Sr2Pd3AuGe4 (C222)

This crystal was built from SrPd2Ge2 (I4/mmm) by replacing 25% of the Pd by Au in an ordered pattern.

We optimised the atoms and lattice with plane-wave r2SCAN in VASP, keeping the symmetry. For comparison we relaxed it with PBEsol (VASP) and the machine-learned potential PET-MAD-S 1.6.

Computing times, on virtual CPUs of a shared Intel Xeon server
Method | k-points | One run
r2SCAN (VASP) | 6×6×5 | 3.8 min on 4 CPUs
PBEsol (VASP) | 6×6×5 | 3.3 min on 2 CPUs
SCAN (VASP) | 6×6×5 | 7.7 min on 1 CPU
PET-MAD-S 1.6 | n/a | under 1 s on 1 CPU
One run is the wall time to compute the 10-atom cell from scratch, at fixed geometry with those k-points, plus any analysis of its bands, orbitals and charges, which differs between methods.

The density of states is a broadened average over interpolated bands, and can be 20% or more from the value at the Fermi level itself.

The crystal is orthorhombic (C222). Its primitive cell in POSCAR format:
Sr2Pd3AuGe4
1.0
-2.2208 -2.2208 -5.1339
2.2208 2.2208 -5.1339
4.4416 -4.4416 0
Ge Sr Au Pd
4 2 1 3
Direct
0.3786 0.3669 0.0066
0.8669 0.8786 0.4934
0.1331 0.1214 0.4934
0.6214 0.6331 0.0066
0 0 0.997
0.5 0.5 0.503
0 0.5 0.75
0.5 0 0.25
0.5 0 0.75
0 0.5 0.25

Property | r2SCAN | PBEsol | PET-MAD-S 1.6
Formation energy (eV/atom) | −0.685 | −0.682 | −0.679
Volume per atom (Å³) | 20.26 | 19.80 | 20.17
Bulk modulus (GPa) | n/a | n/a | 78
Density of states within 0.4 eV of E_F (states/eV per atom) | 0.47 | 0.50 | n/a

It has no band gap in r2SCAN, and the states at the Fermi level are mainly Pd d and Ge p.

At 0 K, PET-MAD-S 1.6 finds no imaginary vibration in a supercell of 80 atoms.